Relaxed structures: Cu2Ti3O8

One point defect at a time was put into Cu2Ti3O8: Ti vacancy (site 1 of 2); Ti vacancy (site 2 of 2); Li interstitial. The perfect cell has 26 atoms. Its lattice was held, and the atoms relaxed.

A neutral Ti vacancy (site 1 of 2) in Cu2Ti3O8 (C2/m), 26-atom cell, spin-polarized, not the ground state, relaxed in r2SCAN:
{"group": "C2/m", "cell": {"a": 12.827, "b": 5.795, "c": 9.657, "beta": 128.2}, "sites": [["Cu", "4i", 0.011, 0.5, 0.7796], ["Cu", "4i", 0.013, 0, 0.2742], ["O", "4i", 0.1643, 0.5, 0.0651], ["O", "4i", 0.175, 0.5, 0.5838], ["O", "4i", 0.1799, 0, 0.6046], ["O", "4i", 0.1913, 0, 0.0838], ["O", "8j", 0.0648, 0.2659, 0.6977], ["O", "8j", 0.0737, 0.2397, 0.214], ["Ti", "2d", 0, 0.5, 0.5], ["Ti", "8j", 0.2302, 0.256, 0.2257]]}

A neutral Ti vacancy (site 1 of 2) in Cu2Ti3O8 (C2/m), 26-atom cell, spin-polarized, not the ground state, relaxed in PBEsol (doubtful):
{"group": "C2/m", "cell": {"a": 12.801, "b": 5.778, "c": 9.568, "beta": 128.12}, "sites": [["Cu", "4i", 0.0121, 0.5, 0.7825], ["Cu", "4i", 0.0193, 0, 0.286], ["O", "4i", 0.1644, 0.5, 0.0669], ["O", "4i", 0.1751, 0.5, 0.5807], ["O", "4i", 0.1753, 0, 0.5979], ["O", "4i", 0.1932, 0, 0.0853], ["O", "8j", 0.0661, 0.2659, 0.6975], ["O", "8j", 0.0776, 0.2402, 0.2194], ["Ti", "2d", 0, 0.5, 0.5], ["Ti", "8j", 0.2325, 0.2542, 0.2292]]}

A neutral Ti vacancy (site 2 of 2) in Cu2Ti3O8 (C2/m), 26-atom cell, spin-polarized, not the ground state, relaxed in r2SCAN:
25
Lattice="0 -5.7954 0 -3.9649 -2.8977 -5.041 5.6921 -2.8977 -5.039" pbc="T T T"
O 2.33 -5.774 -8.33
O 2.39 -8.676 -8.185
Ti 1.295 -10.051 -7.56
Ti 1.295 -7.259 -7.56
O 0.201 -8.676 -6.935
O 0.26 -5.774 -6.79
O -2.525 -7.37 -5.657
O 2.208 -7.079 -5.739
O 2.192 -4.415 -5.708
O -2.602 -4.269 -5.705
Cu 3.664 -5.727 -5.333
Cu -1.319 -8.729 -5.236
Ti 0.904 -5.661 -4.877
Cu -1.783 -5.832 -4.845
Cu 2.892 -2.829 -4.746
O 4.364 -7.313 -4.371
O -0.499 -7.167 -4.376
O -0.577 -4.473 -4.424
O 4.348 -4.181 -4.34
O 1.551 -2.863 -3.41
O 1.542 -6.019 -3.293
Ti 0.432 -1.729 -2.52
O -0.678 -6.019 -1.747
O -0.688 -2.863 -1.63
Ti -0.04 -5.661 -0.163

A neutral Ti vacancy (site 2 of 2) in Cu2Ti3O8 (C2/m), 26-atom cell, spin-polarized, not the ground state, relaxed in PBEsol (doubtful):
25
Lattice="0 -5.7783 0 -3.9391 -2.8891 -5.0447 5.6288 -2.8891 -5.022" pbc="T T T"
O 2.297 -5.759 -8.315
O 2.328 -8.649 -8.231
Ti 1.267 -10.041 -7.55
Ti 1.267 -7.236 -7.55
O 0.207 -8.649 -6.869
O 0.238 -5.759 -6.785
O -2.517 -7.332 -5.67
O 2.21 -7.057 -5.733
O 2.186 -4.411 -5.717
O -2.603 -4.244 -5.707
Cu 3.596 -5.715 -5.316
Cu -1.304 -8.692 -5.248
Cu -1.79 -5.803 -4.83
Ti 0.879 -5.643 -4.848
Cu 2.878 -2.825 -4.74
O -0.492 -7.133 -4.371
O -0.578 -4.443 -4.408
O 4.288 -7.3 -4.339
O 4.263 -4.168 -4.322
O 1.482 -2.876 -3.419
O 1.545 -5.995 -3.279
Ti 0.422 -1.729 -2.517
O -0.7 -5.995 -1.754
O -0.637 -2.876 -1.615
Ti -0.034 -5.643 -0.186

A neutral Li interstitial in Cu2Ti3O8 (C2/m), 26-atom cell, spin-polarized, not the ground state, relaxed in r2SCAN:
27
Lattice="0 -5.7954 0 -3.9649 -2.8977 -5.041 5.6921 -2.8977 -5.039" pbc="T T T"
Ti 1.722 -5.795 -10.069
O 2.381 -5.761 -8.256
O 2.403 -8.771 -8.1
Ti 1.039 -10.095 -7.557
Ti 1.38 -7.338 -7.561
Li 3.705 -4.348 -7.553
O 0.122 -8.646 -6.959
O 0.154 -5.807 -6.815
O 2.147 -4.482 -5.781
O -2.74 -7.332 -5.727
O 2.126 -7.146 -5.735
O -2.637 -4.212 -5.729
Cu -1.175 -8.64 -5.29
Cu 3.604 -5.811 -5.251
Ti 0.858 -5.796 -5.029
Cu -1.886 -5.78 -4.808
Cu 2.89 -2.952 -4.768
O 4.354 -7.38 -4.33
O -0.434 -7.11 -4.276
O -0.412 -4.445 -4.322
O 4.457 -4.258 -4.331
O 1.561 -5.785 -3.244
O 1.593 -2.946 -3.1
Ti 0.335 -4.253 -2.498
Ti 0.678 -1.496 -2.5
O -0.687 -2.821 -1.957
O -0.665 -5.831 -1.802

A neutral Li interstitial in Cu2Ti3O8 (C2/m), 26-atom cell, spin-polarized, not the ground state, relaxed in PBEsol:
27
Lattice="0 -5.7783 0 -3.9391 -2.8891 -5.0447 5.6288 -2.8891 -5.022" pbc="T T T"
Ti 1.684 -5.779 -10.056
O 2.339 -5.742 -8.244
O 2.359 -8.744 -8.106
Ti 1.005 -10.065 -7.551
Ti 1.336 -7.313 -7.554
Li 3.653 -4.334 -7.532
O 0.093 -8.618 -6.932
O 0.127 -5.793 -6.803
O 2.121 -4.46 -5.785
O -2.713 -7.307 -5.73
O 2.101 -7.13 -5.734
O -2.617 -4.206 -5.726
Cu -1.177 -8.619 -5.28
Cu 3.558 -5.794 -5.257
Ti 0.839 -5.779 -5.023
Cu -1.88 -5.763 -4.787
Cu 2.855 -2.939 -4.765
O 4.295 -7.351 -4.319
O -0.442 -7.098 -4.261
O -0.422 -4.428 -4.311
O 4.391 -4.25 -4.316
O 1.551 -5.765 -3.242
O 1.585 -2.939 -3.113
Ti 0.343 -4.244 -2.491
Ti 0.673 -1.492 -2.494
O -0.68 -2.814 -1.94
O -0.661 -5.815 -1.801
